Trigonal Cs3SnPb2I9 from first principles

Cs3SnPb2I9 was modelled from CsSnI3 (Pm-3m) by replacing 66.7% of the Sn by Pb in an ordered pattern.

We optimised the atoms and lattice with plane-wave r2SCAN in VASP, keeping the symmetry. We then ran the hybrid HSEsol (VASP) on the result.

Computing times, on virtual CPUs of a shared AMD EPYC server
Method | k-points | One run
r2SCAN (VASP) | 4×4×3 | not given
r2SCAN (GPAW) | 4×4×3 | 47 min on 8 CPUs
SCAN (VASP) | 4×4×3 | not given
HSEsol (VASP) | 2×2×2 | not given
One run is the wall time to compute the 15-atom cell from scratch, at fixed geometry with those k-points, plus any analysis of its bands, orbitals and charges, which differs between methods.

A machine-learned potential finds that this structure, once disturbed, distorts and gains at least 7 meV per atom. Spin-orbit coupling is left out of the properties listed below, though the crystal holds I and Pb. The formation energy's elemental references include the I2 molecule.

Band gap (eV): r2SCAN gives 1.26, HSEsol gives 1.40
Formation energy (eV/atom): r2SCAN gives −1.275
Volume per atom (Å³): r2SCAN gives 49.98
Harmonic-mean electron mass (m_e): r2SCAN gives 0.160

In r2SCAN the gap is direct in this ordered cell; the valence edge is mainly I p and Pb s; the conduction edge is mainly Pb p and Sn p. Local-orbital BLYP+D3 in the program SIESTA disagrees on the formation energy, giving −1.697 eV/atom. PBEsol in the program VASP disagrees on the band gap, giving 0.80 eV.

At 0 K, the machine-learned potential SevenNet-0 finds a vibration that is very soft or unstable.

The crystal is trigonal (P-3m1). Its primitive cell in POSCAR format:
Cs3SnPb2I9
1.0
6.2986 0 6.2986
0 6.2986 6.2986
-6.2992 -6.2992 6.2992
Pb Sn I Cs
2 1 9 3
Direct
0 0 0.0027
0.6667 0.6667 0.6639
0.3333 0.3333 0.3333
0.3333 0.8333 0.8333
0.663 0.1685 0.1691
0.0036 0.4982 0.4975
0.1685 0.1685 0.1691
0.4982 0.4982 0.4975
0.8333 0.8333 0.8333
0.8333 0.3333 0.8333
0.1685 0.663 0.1691
0.4982 0.0036 0.4975
0.3333 0.3333 0.8333
0.6667 0.6667 0.1667
0 0 0.5